In6NP5 (C222)

The starting structure is that of InP (F-43m), with 1/6 of the P replaced by N in one ordered arrangement.

How was it computed?
The geometry is from PBE (VASP, 520 eV cutoff) under symmetry constraints. Single-point runs followed with mBJ (VASP). Values from the machine-learned potential SevenNet-0 follow a separate relaxation.

Computing times, on virtual CPUs of a shared server
Method | k-points | One run
PBE (VASP) | 4×4×4 | 77 s on 8 CPUs
mBJ (VASP) | 4×4×4 | 13 min on 8 CPUs
SevenNet-0 | n/a | under 1 s on 1 CPU
One run is the wall time to compute the 12-atom cell from scratch, at fixed geometry with those k-points, plus any analysis of its bands, orbitals and charges, which differs between methods.

The formation energy's elemental references include orthorhombic P.

What does the calculation predict?
Property | Method and value
Band gap (eV) | PBE gives 0.00, mBJ gives 0.81
Formation energy (eV/atom) | PBE gives −0.124, SevenNet-0 gives −0.090
Volume per atom (Å³) | PBE gives 24.42, SevenNet-0 gives 24.35
Bulk modulus (GPa) | SevenNet-0 gives 58
Harmonic-mean electron mass (m_e) | mBJ gives 0.090
Harmonic-mean hole mass (m_e) | mBJ gives 0.21

It has no band gap in PBE.

What is known of its stability?
At 0 K, SevenNet-0 finds no imaginary vibration in a supercell of 24 atoms.

Where are the atoms?
Orthorhombic, C222 (No. 21), with a = 5.812 Å, b = 17.337 Å, c = 5.816 Å
N 2d (0, 0, 1/2)
P 4h (0, 0.3357, 1/2), 4g (0, 0.1597, 0), 2b (0, 1/2, 0)
In 8l (0.228, 0.0742, 0.276), 4k (1/4, 3/4, 0.237)